Computed properties of ZrGe3Si2N8 (Imm2)

The starting structure is that of Ge3N4 (Fd-3m), with 1/3 of the Ge replaced by Si and 1/6 of the Ge replaced by Zr in one ordered arrangement.

VASP relaxed the cell in r2SCAN, with PBE PAW potentials (N, Si, Ge_d, Zr_sv), a 520 eV cutoff, Gaussian smearing of 0.02 eV. That geometry also served for mBJ (VASP). A copy was also relaxed with PBE (GPAW) and the machine-learned potential PET-OMat-S.

Computing times, on virtual CPUs of a shared server
Method | k-points | One run
r2SCAN (VASP) | 6×6×6 | not given
r2SCAN (GPAW) | 6×6×6 | 4.4 min on 8 CPUs
PBE (GPAW) | 6×6×6 | 3.7 min on 4 CPUs
mBJ (VASP) | 6×6×6 | not given
PET-OMat-S | n/a | under 1 s on 1 CPU
One run is the wall time to compute the 14-atom cell from scratch, at fixed geometry with those k-points, plus any analysis of its bands, orbitals and charges, which differs between methods.

Orthorhombic, Imm2 (No. 44), with a = 5.792 Å, b = 5.873 Å, c = 8.258 Å
N 4d (0, 0.212, 0.885), 4c (0.265, 0, 0.641), 4d (0, 0.275, 0.370), 4c (0.226, 0, 0.102)
Si 4c (0.244, 0, 0.877)
Ge 4d (0, 0.248, 0.124), 2a (0, 0, 0.502)
Zr 2b (1/2, 0, 0.250)

Zr has 4 N at 2.00 to 2.02 Å; Si has 6 N at 1.86 to 1.99 Å.

Band gap (eV): r2SCAN gives 2.61, mBJ gives 3.30, PBE gives 1.91
Formation energy (eV/atom): r2SCAN gives −0.607, PBE gives −0.391, PET-OMat-S gives −0.476
Volume per atom (Å³): r2SCAN gives 10.03, PBE gives 10.29, PET-OMat-S gives 10.31
Bulk modulus (GPa): PET-OMat-S gives 224
Harmonic-mean electron mass (m_e): r2SCAN gives 0.316
Harmonic-mean hole mass (m_e): r2SCAN gives 0.88

In r2SCAN the gap is direct; the valence edge is mainly N p; the conduction edge is mainly Ge s and N s. In GPAW, r2SCAN gives a formation energy of −0.551 eV/atom.

At 0 K, PET-OMat-S finds no imaginary vibration at the zone centre.